Orthorhombic Sb2Co2Ga2O9 from first principles

The starting structure is that of Bi2Fe2Ga2O9 (Pbam), with Fe replaced by Co, and Bi replaced by Sb.

VASP relaxed the atoms and the lattice in PBE+U, with PBE PAW potentials (O, Co, Ga_d, Sb), a 520 eV cutoff, Gaussian smearing of 0.05 eV, U = 3.32 eV on Co d and 3×3×4 k-points along the computed cell's own vectors. r2SCAN was run once at that geometry, with no U, from the same starting spins. The spins are collinear and spin–orbit coupling is left out, so no moment has an orbital part. An atom's moment is the part within a sphere round it, so the atoms' moments needn't add up to the cell's.

Computing times, on virtual CPUs of a shared server
Method | k-points | Work | Runs | Total CPU time
PBE+U (VASP) | 3×3×4 | 1 cell of 30 atoms, relaxed | 12 | 15 h
r2SCAN (VASP) | 3×3×4 | 1 cell of 30 atoms, fixed geometry | 1 | 70 min
A total includes any relaxation, mostly from another method's geometry, and further runs for band edges, spin states, other properties or references, whose cells and meshes can differ.

The PBE+U formation energy is against the pure elements, each relaxed by the same method but with no U on Co. It includes the fitted corrections of Wang et al. (2021) that the Materials Project uses: −0.687 eV for each O and −1.638 eV for each Co. In a test on known compounds, such values lay typically 0.05 eV per atom from measured enthalpies, and over 0.18 in one case of ten. It doesn't show whether the crystal is stable against other compounds.

The crystal is orthorhombic (Pbam). Its 30-atom cell in extended XYZ format, in Å:
30
Lattice="7.9196 0 0 0 8.0192 0 0 0 5.8569" pbc="T T T"
O 5.076 5.582 1.405
O 2.843 2.437 4.452
O 1.117 6.447 1.405
O 2.848 4.654 0
O 5.071 3.365 0
O 1.117 6.447 4.452
O 2.843 2.437 1.405
O 0 4.01 2.928
O 6.803 1.573 4.452
O 6.808 7.374 0
O 3.019 4.819 2.928
O 6.979 7.21 2.928
O 1.112 0.645 0
O 0.941 0.81 2.928
O 3.96 0 2.928
O 4.9 3.2 2.928
O 5.076 5.582 4.452
O 6.803 1.573 1.405
Co 3.96 4.01 4.374
Co 0 0 1.482
Co 0 0 4.374
Co 3.96 4.01 1.482
Ga 5.179 6.688 2.928
Ga 6.701 2.678 2.928
Ga 1.219 5.341 2.928
Ga 2.741 1.331 2.928
Sb 5.365 1.286 0
Sb 2.555 6.733 0
Sb 1.405 2.723 0
Sb 6.514 5.296 0

Spin moments in μB, in the same order of atoms:
PBE+U: 0.00 0.00 0.00 0.00 0.00 0.00 0.00 0.00 0.00 0.00 0.00 0.00 0.00 0.00 0.00 0.00 0.00 0.00 0.00 0.00 0.00 0.00 0.00 0.00 0.00 0.00 0.00 0.00 0.00 0.00
r2SCAN: 0.00 0.00 0.00 0.00 0.00 0.00 0.00 0.00 0.00 0.00 0.00 0.00 0.00 0.00 0.00 0.00 0.00 0.00 0.00 0.00 0.00 0.00 0.00 0.00 0.00 0.00 0.00 0.00 0.00 0.00

Property | Method and value
Net spin moment of the 30-atom cell | PBE+U gives 0.00 μB, r2SCAN gives 0.00 μB
Formation energy | PBE+U gives −1.762 eV/atom
Volume | PBE+U gives 12.40 Å³ per atom

In PBE+U the state given has no atom with a moment of 0.1 μB or more, and a gap at the computed k-points. Its spins started with sizes of 0.6 μB on Co. The crystal was first relaxed from a start with parallel spins, and two other patterns of signs were then tried at that geometry. Both ended with much the same moments as the first. An order that wasn't tried may lie lower. The same was done from high starting moments on Co, which ended 35 meV per atom higher, with up to 3.1 μB on Co. The relaxation kept the symmetry of the atoms and their starting spins. Any distortions of under 0.02 Å were then averaged out.